Relaxed structures: MgZn2O3

One point defect at a time was put into strained MgZn2O3: Mg vacancy; Mg-on-Zn antisite (site 1 of 2); Zn vacancy (site 2 of 2). The perfect cell has 24 atoms. Its lattice was held, and the atoms relaxed.

MgZn2O3 (P3m1), under +0.75% of biaxial strain in the (0001) plane ({111} on the underlying cubic axes), relaxed in PBE (VASP):
{"group": "P3m1", "cell": {"a": 3.295, "c": 7.933}, "sites": [["Mg", "1a", 0, 0, 0.0036], ["O", "1a", 0, 0, 0.7521], ["O", "1b", "1/3", "2/3", 0.415], ["O", "1c", "2/3", "1/3", 0.0792], ["Zn", "1b", "1/3", "2/3", 0.6679], ["Zn", "1c", "2/3", "1/3", 0.3321]]}

A neutral Mg vacancy in MgZn2O3 (P3m1), under +0.75% of biaxial strain in the (0001) plane ({111} on the underlying cubic axes), 24-atom cell, spin-polarized, relaxed in PBE (VASP):
{"group": "P3m1", "cell": {"a": 6.591, "c": 7.933}, "sites": [["Mg", "3d", 0.0061, 0.5031, 0.0007], ["O", "1a", 0, 0, 0.2724], ["O", "1b", "1/3", "2/3", 0.9212], ["O", "1c", "2/3", "1/3", 0.5772], ["O", "3d", 0.0025, 0.5013, 0.25], ["O", "3d", 0.1671, 0.3342, 0.586], ["O", "3d", 0.3733, 0.1867, 0.9088], ["Zn", "1b", "1/3", "2/3", 0.6696], ["Zn", "1c", "2/3", "1/3", 0.3275], ["Zn", "3d", 0.1661, 0.3322, 0.3324], ["Zn", "3d", 0.3338, 0.1669, 0.6673]]}

A neutral Mg-on-Zn antisite (site 1 of 2) in MgZn2O3 (P3m1), under +0.75% of biaxial strain in the (0001) plane ({111} on the underlying cubic axes), 24-atom cell, relaxed in PBE (VASP):
{"group": "P3m1", "cell": {"a": 6.591, "c": 7.933}, "sites": [["Mg", "1a", 0, 0, 0.6655], ["Mg", "1c", "2/3", "1/3", 0.9963], ["Mg", "3d", 0.1661, 0.3323, 0.9969], ["O", "1a", 0, 0, 0.9164], ["O", "1b", "1/3", "2/3", 0.5854], ["O", "1c", "2/3", "1/3", 0.2478], ["O", "3d", 0.0001, 0.5, 0.9209], ["O", "3d", 0.1665, 0.333, 0.2484], ["O", "3d", 0.3308, 0.1654, 0.5856], ["Zn", "1b", "1/3", "2/3", 0.3325], ["Zn", "3d", 0.3343, 0.1672, 0.3329], ["Zn", "3d", 0.5008, 0.0016, 0.6674]]}

A neutral Zn vacancy (site 2 of 2) in MgZn2O3 (P3m1), under +0.75% of biaxial strain in the (0001) plane ({111} on the underlying cubic axes), 24-atom cell, spin-polarized, relaxed in PBE (VASP):
{"group": "P3m1", "cell": {"a": 6.591, "c": 7.933}, "sites": [["Mg", "1b", "1/3", "2/3", 0.9984], ["Mg", "3d", 0.3352, 0.1676, 0.9928], ["O", "1a", 0, 0, 0.6131], ["O", "1b", "1/3", "2/3", 0.2511], ["O", "1c", "2/3", "1/3", 0.9116], ["O", "3d", 0.0029, 0.5014, 0.5849], ["O", "3d", 0.1677, 0.3354, 0.9229], ["O", "3d", 0.3673, 0.1836, 0.2421], ["Zn", "1c", "2/3", "1/3", 0.6625], ["Zn", "3d", 0.0013, 0.5006, 0.3333], ["Zn", "3d", 0.1663, 0.3325, 0.6676]]}
